Relaxed structures: CsPbBr2I

The Br and I atoms of CsPbBr2I were arranged in different patterns on the sites that they share. All patterns used one cell of 10 atoms with 6 of these sites, and the atoms and the lattice relaxed.

CsPbBr2I (Imma), C2/m order, unstable to distortion according to a learned potential, relaxed in PBEsol (GPAW):
{"group": "Imma", "cell": {"a": 8.588, "b": 11.716, "c": 8.564}, "sites": [["Br", "4b", 0, 0, 0.5], ["Br", "4d", 0.25, 0.25, 0.75], ["Cs", "4a", 0, 0, 0], ["I", "4c", 0.25, 0.25, 0.25], ["Pb", "4e", 0, 0.25, 0.5151]]}
